Relaxed structures: MoAg

Biaxial strain was applied to MoAg in the (001) plane. Positive strain is tensile. Indices refer to the conventional cell of the ordered crystal (Cmmm). On the tetragonal axes of the simpler crystal in which Mo and Ag aren't told apart, (001) is of the type {001}. The atoms and the rest of the lattice relaxed, so that the only stress is the imposed one.

MoAg (P4/mmm), -1.2% biaxial strain in the (001) plane, relaxed in PBEsol (GPAW):
{"group": "Cmmm", "cell": {"a": 3.69, "b": 3.693, "c": 4.55}, "sites": [["Ag", "2a", 0, 0, 0], ["Mo", "2c", 0, 0.5, 0.5]]}

MoAg (P4/mmm), +1.2% biaxial strain in the (001) plane, relaxed in PBEsol (GPAW):
{"group": "Cmmm", "cell": {"a": 3.78, "b": 3.783, "c": 4.44}, "sites": [["Ag", "2a", 0, 0, 0], ["Mo", "2c", 0, 0.5, 0.5]]}

MoAg (P4/mmm), +2.4% biaxial strain in the (001) plane, relaxed in PBEsol (GPAW):
{"group": "Cmmm", "cell": {"a": 3.824, "b": 3.828, "c": 4.379}, "sites": [["Ag", "2a", 0, 0, 0], ["Mo", "2c", 0, 0.5, 0.5]]}

MoAg (P4/mmm), +2.4% biaxial strain in the (001) plane, other dimensions held, relaxed in PBEsol (GPAW):
{"group": "Cmmm", "cell": {"a": 3.824, "b": 3.828, "c": 4.497}, "sites": [["Ag", "2a", 0, 0, 0], ["Mo", "2c", 0, 0.5, 0.5]]}
